Relaxed structures: PtPd2NiGe4

A uniaxial stress strained PtPd2NiGe4 along [001]. Positive strain is tensile. Indices refer to the conventional cell of the ordered crystal (Pm). The atoms and the rest of the lattice relaxed, so that the only stress is the imposed one.

PtPd2NiGe4 (Pm), relaxed in r2SCAN (VASP):
{"group": "Pm", "cell": {"a": 5.657, "b": 3.593, "c": 6.122, "beta": 90.16}, "sites": [["Ge", "1a", 0.202, 0, 0.5932], ["Ge", "1a", 0.6758, 0, 0.9047], ["Ge", "1b", 0.3224, 0.5, 0.0733], ["Ge", "1b", 0.8053, 0.5, 0.4256], ["Ni", "1b", 0.497, 0.5, 0.6972], ["Pd", "1a", 0.9994, 0, 0.1893], ["Pd", "1b", 0.9951, 0.5, 0.8048], ["Pt", "1a", 0.5029, 0, 0.312]]}

PtPd2NiGe4 (Pm), relaxed in SOGGA (VASP):
{"group": "Pm", "cell": {"a": 5.602, "b": 3.57, "c": 6.027, "beta": 90.17}, "sites": [["Ge", "1a", 0.1971, 0, 0.5956], ["Ge", "1a", 0.6728, 0, 0.9021], ["Ge", "1b", 0.3249, 0.5, 0.0746], ["Ge", "1b", 0.8112, 0.5, 0.424], ["Ni", "1b", 0.4939, 0.5, 0.6917], ["Pd", "1a", 0.003, 0, 0.1866], ["Pd", "1b", 0.9912, 0.5, 0.8096], ["Pt", "1a", 0.5059, 0, 0.3159]]}

PtPd2NiGe4 (Pm), relaxed in WC (SIESTA):
{"group": "Pm", "cell": {"a": 5.689, "b": 3.589, "c": 6.081, "beta": 90.13}, "sites": [["Ge", "1a", 0.2, 0, 0.597], ["Ge", "1a", 0.6747, 0, 0.9015], ["Ge", "1b", 0.3228, 0.5, 0.074], ["Ge", "1b", 0.8089, 0.5, 0.424], ["Ni", "1b", 0.4953, 0.5, 0.6925], ["Pd", "1a", 0.0016, 0, 0.187], ["Pd", "1b", 0.9919, 0.5, 0.8086], ["Pt", "1a", 0.5047, 0, 0.3155]]}

PtPd2NiGe4 (Pm), +1.5% uniaxial strain along [001], relaxed in r2SCAN (VASP):
{"group": "Pm", "cell": {"a": 5.631, "b": 3.573, "c": 6.214, "beta": 90.19}, "sites": [["Ge", "1a", 0.2032, 0, 0.5913], ["Ge", "1a", 0.6763, 0, 0.9063], ["Ge", "1b", 0.3216, 0.5, 0.072], ["Ge", "1b", 0.8052, 0.5, 0.428], ["Ni", "1b", 0.4972, 0.5, 0.6982], ["Pd", "1a", 0.9986, 0, 0.1895], ["Pd", "1b", 0.9958, 0.5, 0.8041], ["Pt", "1a", 0.502, 0, 0.3107]]}

PtPd2NiGe4 (Pm), +1.5% uniaxial strain along [001], relaxed in PBEsol (Quantum ESPRESSO):
{"group": "Pm", "cell": {"a": 5.605, "b": 3.557, "c": 6.146, "beta": 90.2}, "sites": [["Ge", "1a", 0.2006, 0, 0.5933], ["Ge", "1a", 0.6747, 0, 0.9043], ["Ge", "1b", 0.3225, 0.5, 0.0732], ["Ge", "1b", 0.8089, 0.5, 0.4266], ["Ni", "1b", 0.4953, 0.5, 0.6943], ["Pd", "1a", 0.001, 0, 0.1876], ["Pd", "1b", 0.9931, 0.5, 0.8072], ["Pt", "1a", 0.5039, 0, 0.3135]]}

PtPd2NiGe4 (Pm), +1.5% uniaxial strain along [001], relaxed in SOGGA (VASP):
{"group": "Pm", "cell": {"a": 5.584, "b": 3.543, "c": 6.118, "beta": 90.2}, "sites": [["Ge", "1a", 0.1981, 0, 0.5932], ["Ge", "1a", 0.6733, 0, 0.9043], ["Ge", "1b", 0.3241, 0.5, 0.0727], ["Ge", "1b", 0.8113, 0.5, 0.4267], ["Ni", "1b", 0.4944, 0.5, 0.6925], ["Pd", "1a", 0.002, 0, 0.1868], ["Pd", "1b", 0.992, 0.5, 0.809], ["Pt", "1a", 0.5049, 0, 0.3147]]}

PtPd2NiGe4 (Pm), +1.5% uniaxial strain along [001], relaxed in WC (SIESTA):
{"group": "Pm", "cell": {"a": 5.671, "b": 3.56, "c": 6.172, "beta": 90.19}, "sites": [["Ge", "1a", 0.2007, 0, 0.5943], ["Ge", "1a", 0.675, 0, 0.9037], ["Ge", "1b", 0.322, 0.5, 0.0723], ["Ge", "1b", 0.8091, 0.5, 0.4266], ["Ni", "1b", 0.4959, 0.5, 0.6934], ["Pd", "1a", 0.0007, 0, 0.1872], ["Pd", "1b", 0.9927, 0.5, 0.808], ["Pt", "1a", 0.5038, 0, 0.3145]]}

PtPd2NiGe4 (Pm), +3% uniaxial strain along [001], relaxed in r2SCAN (VASP):
{"group": "Pm", "cell": {"a": 5.607, "b": 3.555, "c": 6.305, "beta": 90.21}, "sites": [["Ge", "1a", 0.2049, 0, 0.5897], ["Ge", "1a", 0.6768, 0, 0.9079], ["Ge", "1b", 0.3207, 0.5, 0.0706], ["Ge", "1b", 0.8047, 0.5, 0.43], ["Ni", "1b", 0.4975, 0.5, 0.6999], ["Pd", "1a", 0.9978, 0, 0.1896], ["Pd", "1b", 0.9965, 0.5, 0.803], ["Pt", "1a", 0.5011, 0, 0.3093]]}

PtPd2NiGe4 (Pm), +3% uniaxial strain along [001], relaxed in PBEsol (Quantum ESPRESSO):
{"group": "Pm", "cell": {"a": 5.585, "b": 3.534, "c": 6.237, "beta": 90.23}, "sites": [["Ge", "1a", 0.2018, 0, 0.5913], ["Ge", "1a", 0.6752, 0, 0.9062], ["Ge", "1b", 0.3217, 0.5, 0.0716], ["Ge", "1b", 0.8086, 0.5, 0.429], ["Ni", "1b", 0.496, 0.5, 0.6954], ["Pd", "1a", 0.9999, 0, 0.1878], ["Pd", "1b", 0.9939, 0.5, 0.8064], ["Pt", "1a", 0.503, 0, 0.3123]]}

PtPd2NiGe4 (Pm), +3% uniaxial strain along [001], relaxed in SOGGA (VASP):
{"group": "Pm", "cell": {"a": 5.567, "b": 3.517, "c": 6.209, "beta": 90.23}, "sites": [["Ge", "1a", 0.1991, 0, 0.591], ["Ge", "1a", 0.6738, 0, 0.9064], ["Ge", "1b", 0.3232, 0.5, 0.0711], ["Ge", "1b", 0.8111, 0.5, 0.4292], ["Ni", "1b", 0.495, 0.5, 0.6935], ["Pd", "1a", 0.001, 0, 0.187], ["Pd", "1b", 0.9929, 0.5, 0.8082], ["Pt", "1a", 0.504, 0, 0.3137]]}

PtPd2NiGe4 (Pm), +3% uniaxial strain along [001], relaxed in WC (SIESTA):
{"group": "Pm", "cell": {"a": 5.653, "b": 3.534, "c": 6.263, "beta": 90.21}, "sites": [["Ge", "1a", 0.2018, 0, 0.5924], ["Ge", "1a", 0.6755, 0, 0.9054], ["Ge", "1b", 0.3214, 0.5, 0.0708], ["Ge", "1b", 0.809, 0.5, 0.429], ["Ni", "1b", 0.4963, 0.5, 0.6942], ["Pd", "1a", 0.9996, 0, 0.1872], ["Pd", "1b", 0.9936, 0.5, 0.8075], ["Pt", "1a", 0.5027, 0, 0.3135]]}

PtPd2NiGe4 (Pm), +4.5% uniaxial strain along [001], relaxed in r2SCAN (VASP):
{"group": "Pm", "cell": {"a": 5.59, "b": 3.532, "c": 6.397, "beta": 90.24}, "sites": [["Ge", "1a", 0.2072, 0, 0.5882], ["Ge", "1a", 0.6774, 0, 0.9097], ["Ge", "1b", 0.3194, 0.5, 0.0692], ["Ge", "1b", 0.8039, 0.5, 0.432], ["Ni", "1b", 0.4978, 0.5, 0.7016], ["Pd", "1a", 0.9969, 0, 0.1899], ["Pd", "1b", 0.9971, 0.5, 0.8016], ["Pt", "1a", 0.5003, 0, 0.3078]]}

PtPd2NiGe4 (Pm), +4.5% uniaxial strain along [001], relaxed in PBEsol (Quantum ESPRESSO):
{"group": "Pm", "cell": {"a": 5.57, "b": 3.507, "c": 6.328, "beta": 90.25}, "sites": [["Ge", "1a", 0.2034, 0, 0.5893], ["Ge", "1a", 0.6756, 0, 0.9081], ["Ge", "1b", 0.3206, 0.5, 0.07], ["Ge", "1b", 0.8082, 0.5, 0.4314], ["Ni", "1b", 0.4964, 0.5, 0.6969], ["Pd", "1a", 0.9989, 0, 0.188], ["Pd", "1b", 0.9948, 0.5, 0.8053], ["Pt", "1a", 0.5021, 0, 0.311]]}

PtPd2NiGe4 (Pm), +4.5% uniaxial strain along [001], relaxed in SOGGA (VASP):
{"group": "Pm", "cell": {"a": 5.555, "b": 3.49, "c": 6.299, "beta": 90.26}, "sites": [["Ge", "1a", 0.2005, 0, 0.5887], ["Ge", "1a", 0.6743, 0, 0.9085], ["Ge", "1b", 0.3222, 0.5, 0.0695], ["Ge", "1b", 0.8106, 0.5, 0.4317], ["Ni", "1b", 0.4956, 0.5, 0.6948], ["Pd", "1a", 0, 0, 0.1873], ["Pd", "1b", 0.9938, 0.5, 0.8072], ["Pt", "1a", 0.5031, 0, 0.3125]]}

PtPd2NiGe4 (Pm), +4.5% uniaxial strain along [001], relaxed in WC (SIESTA):
{"group": "Pm", "cell": {"a": 5.64, "b": 3.508, "c": 6.354, "beta": 90.24}, "sites": [["Ge", "1a", 0.2044, 0, 0.5906], ["Ge", "1a", 0.676, 0, 0.9079], ["Ge", "1b", 0.3191, 0.5, 0.0697], ["Ge", "1b", 0.8086, 0.5, 0.4312], ["Ni", "1b", 0.4972, 0.5, 0.6955], ["Pd", "1a", 0.9985, 0, 0.1875], ["Pd", "1b", 0.9944, 0.5, 0.806], ["Pt", "1a", 0.5019, 0, 0.3116]]}

PtPd2NiGe4 (Pm), +4.5% uniaxial strain along [001], other dimensions held, relaxed in r2SCAN (VASP):
{"group": "Pm", "cell": {"a": 5.656, "b": 3.593, "c": 6.397, "beta": 90.17}, "sites": [["Ge", "1a", 0.2099, 0, 0.5904], ["Ge", "1a", 0.6795, 0, 0.9082], ["Ge", "1b", 0.3177, 0.5, 0.0716], ["Ge", "1b", 0.8004, 0.5, 0.4295], ["Ni", "1b", 0.4996, 0.5, 0.7033], ["Pd", "1a", 0.9952, 0, 0.1904], ["Pd", "1b", 0.9989, 0.5, 0.7999], ["Pt", "1a", 0.4988, 0, 0.3067]]}

PtPd2NiGe4 (Pm), +4.5% uniaxial strain along [001], other dimensions held, relaxed in PBEsol (Quantum ESPRESSO):
{"group": "Pm", "cell": {"a": 5.625, "b": 3.582, "c": 6.328, "beta": 90.18}, "sites": [["Ge", "1a", 0.2057, 0, 0.592], ["Ge", "1a", 0.6781, 0, 0.906], ["Ge", "1b", 0.319, 0.5, 0.0731], ["Ge", "1b", 0.8047, 0.5, 0.4283], ["Ni", "1b", 0.498, 0.5, 0.6985], ["Pd", "1a", 0.9975, 0, 0.1884], ["Pd", "1b", 0.9964, 0.5, 0.8038], ["Pt", "1a", 0.5007, 0, 0.3099]]}

PtPd2NiGe4 (Pm), +4.5% uniaxial strain along [001], other dimensions held, relaxed in SOGGA (VASP):
{"group": "Pm", "cell": {"a": 5.599, "b": 3.572, "c": 6.299, "beta": 90.18}, "sites": [["Ge", "1a", 0.2029, 0, 0.5919], ["Ge", "1a", 0.6764, 0, 0.9059], ["Ge", "1b", 0.3206, 0.5, 0.0728], ["Ge", "1b", 0.8075, 0.5, 0.4283], ["Ni", "1b", 0.4968, 0.5, 0.6965], ["Pd", "1a", 0.9988, 0, 0.1876], ["Pd", "1b", 0.9952, 0.5, 0.8056], ["Pt", "1a", 0.5019, 0, 0.3113]]}

PtPd2NiGe4 (Pm), +4.5% uniaxial strain along [001], other dimensions held, relaxed in WC (SIESTA):
{"group": "Pm", "cell": {"a": 5.689, "b": 3.589, "c": 6.354, "beta": 90.14}, "sites": [["Ge", "1a", 0.2056, 0, 0.5931], ["Ge", "1a", 0.6789, 0, 0.9053], ["Ge", "1b", 0.3184, 0.5, 0.073], ["Ge", "1b", 0.8053, 0.5, 0.4282], ["Ni", "1b", 0.498, 0.5, 0.697], ["Pd", "1a", 0.9972, 0, 0.1878], ["Pd", "1b", 0.9962, 0.5, 0.8049], ["Pt", "1a", 0.5005, 0, 0.3108]]}
